Relaxed structures: W2MoS4Se2

In W2MoS4Se2, one Mo atom in 4 was replaced by V, Cr or Bi. All runs used one cell of 36 atoms, in which the atoms and the lattice relaxed.

W2MoS4Se2 (P-6m2), relaxed in r2SCAN+D3(BJ):
{"group": "P-6m2", "cell": {"a": 3.207, "c": 19.53}, "sites": [["Mo", "1c", "1/3", "2/3", 0], ["S", "2h", "1/3", "2/3", 0.248], ["S", "2h", "1/3", "2/3", 0.4065], ["Se", "2g", 0, 0, 0.0865], ["W", "2g", 0, 0, 0.3273]]}

V substituting for Mo in W2MoS4Se2 (P-6m2), 1 in 4, relaxed in r2SCAN+D3(BJ):
{"group": "P-6m2", "cell": {"a": 6.413, "c": 19.451}, "sites": [["Mo", "3j", 0.0038, 0.5019, 0], ["S", "2g", 0, 0, 0.2472], ["S", "2g", 0, 0, 0.4063], ["S", "6n", 0.0001, 0.5, 0.4063], ["S", "6n", 0.5001, 0.0002, 0.2471], ["Se", "2h", "1/3", "2/3", 0.0878], ["Se", "6n", 0.327, 0.1635, 0.0851], ["V", "1a", 0, 0, 0], ["W", "2h", "1/3", "2/3", 0.3267], ["W", "6n", 0.3333, 0.1667, 0.3267]]}

V substituting for Mo in W2MoS4Se2 (P-6m2), 1 in 4, relaxed in rVV10:
{"group": "P-6m2", "cell": {"a": 6.51, "c": 19.537}, "sites": [["Mo", "3j", 0.0034, 0.5017, 0], ["S", "2g", 0, 0, 0.2478], ["S", "2g", 0, 0, 0.4086], ["S", "6n", 0.0001, 0.5, 0.4085], ["S", "6n", 0.5001, 0.0002, 0.2477], ["Se", "2h", "1/3", "2/3", 0.0891], ["Se", "6n", 0.3272, 0.1636, 0.0864], ["V", "1a", 0, 0, 0], ["W", "2h", "1/3", "2/3", 0.3281], ["W", "6n", 0.3333, 0.1667, 0.3282]]}

V substituting for Mo in W2MoS4Se2 (P-6m2), 1 in 4, relaxed in r2SCAN+rVV10:
{"group": "P-6m2", "cell": {"a": 6.419, "c": 19.602}, "sites": [["Mo", "3j", 0.0039, 0.5019, 0], ["S", "2g", 0, 0, 0.2474], ["S", "2g", 0, 0, 0.4055], ["S", "6n", 0.0001, 0.5, 0.4054], ["S", "6n", 0.5001, 0.0002, 0.2473], ["Se", "2h", "1/3", "2/3", 0.0872], ["Se", "6n", 0.327, 0.1635, 0.0845], ["V", "1a", 0, 0, 0], ["W", "2h", "1/3", "2/3", 0.3264], ["W", "6n", 0.3333, 0.1667, 0.3264]]}

Cr substituting for Mo in W2MoS4Se2 (P-6m2), 1 in 4, relaxed in r2SCAN+D3(BJ):
{"group": "P-6m2", "cell": {"a": 6.398, "c": 19.485}, "sites": [["Cr", "1a", 0, 0, 0], ["Mo", "3j", 0.0021, 0.5011, 0], ["S", "2g", 0, 0, 0.2474], ["S", "2g", 0, 0, 0.4065], ["S", "6n", 0.0001, 0.5001, 0.4064], ["S", "6n", 0.5001, 0.0003, 0.2473], ["Se", "2h", "1/3", "2/3", 0.0874], ["Se", "6n", 0.3234, 0.1617, 0.0842], ["W", "2h", "1/3", "2/3", 0.3268], ["W", "6n", 0.3333, 0.1667, 0.3269]]}

Cr substituting for Mo in W2MoS4Se2 (P-6m2), 1 in 4, relaxed in rVV10:
{"group": "P-6m2", "cell": {"a": 6.495, "c": 19.566}, "sites": [["Cr", "1a", 0, 0, 0], ["Mo", "3j", 0.0022, 0.5011, 0], ["S", "2g", 0, 0, 0.2479], ["S", "2g", 0, 0, 0.4087], ["S", "6n", 0.0001, 0.5001, 0.4086], ["S", "6n", 0.5001, 0.0003, 0.2477], ["Se", "2h", "1/3", "2/3", 0.0888], ["Se", "6n", 0.3239, 0.162, 0.0856], ["W", "2h", "1/3", "2/3", 0.3281], ["W", "6n", 0.3333, 0.1667, 0.3282]]}

Cr substituting for Mo in W2MoS4Se2 (P-6m2), 1 in 4, relaxed in r2SCAN+rVV10:
{"group": "P-6m2", "cell": {"a": 6.404, "c": 19.633}, "sites": [["Cr", "1a", 0, 0, 0], ["Mo", "3j", 0.0022, 0.5011, 0], ["S", "2g", 0, 0, 0.2476], ["S", "2g", 0, 0, 0.4056], ["S", "6n", 0.0001, 0.5001, 0.4056], ["S", "6n", 0.5001, 0.0002, 0.2474], ["Se", "2h", "1/3", "2/3", 0.0869], ["Se", "6n", 0.3235, 0.1617, 0.0837], ["W", "2h", "1/3", "2/3", 0.3265], ["W", "6n", 0.3333, 0.1667, 0.3266]]}

Bi substituting for Mo in W2MoS4Se2 (P-6m2), 1 in 4, relaxed in r2SCAN+D3(BJ):
{"group": "P-6m2", "cell": {"a": 6.47, "c": 19.724}, "sites": [["Bi", "1a", 0, 0, 0], ["Mo", "3j", 0.5023, 0.0046, 0], ["S", "2g", 0, 0, 0.2513], ["S", "2g", 0, 0, 0.4074], ["S", "6n", 0.0009, 0.5004, 0.2515], ["S", "6n", 0.5002, 0.0004, 0.4075], ["Se", "2h", "1/3", "2/3", 0.0832], ["Se", "6n", 0.3676, 0.1838, 0.0938], ["W", "2h", "1/3", "2/3", 0.3298], ["W", "6n", 0.3333, 0.1667, 0.3294]]}

Bi substituting for Mo in W2MoS4Se2 (P-6m2), 1 in 4, relaxed in rVV10:
{"group": "P-6m2", "cell": {"a": 6.566, "c": 19.851}, "sites": [["Bi", "1a", 0, 0, 0], ["Mo", "3j", 0.5037, 0.0075, 0], ["S", "2g", 0, 0, 0.2524], ["S", "2g", 0, 0, 0.4099], ["S", "6n", 0.0011, 0.5005, 0.2527], ["S", "6n", 0.5002, 0.0005, 0.41], ["Se", "2h", "1/3", "2/3", 0.0839], ["Se", "6n", 0.3692, 0.1846, 0.0962], ["W", "2h", "1/3", "2/3", 0.3317], ["W", "6n", 0.3333, 0.1666, 0.3312]]}

Bi substituting for Mo in W2MoS4Se2 (P-6m2), 1 in 4, relaxed in r2SCAN+rVV10:
{"group": "P-6m2", "cell": {"a": 6.475, "c": 19.864}, "sites": [["Bi", "1a", 0, 0, 0], ["Mo", "3j", 0.5024, 0.0047, 0], ["S", "2g", 0, 0, 0.2515], ["S", "2g", 0, 0, 0.4066], ["S", "6n", 0.0008, 0.5004, 0.2516], ["S", "6n", 0.5002, 0.0004, 0.4067], ["Se", "2h", "1/3", "2/3", 0.0826], ["Se", "6n", 0.3675, 0.1837, 0.0933], ["W", "2h", "1/3", "2/3", 0.3294], ["W", "6n", 0.3333, 0.1667, 0.3291]]}
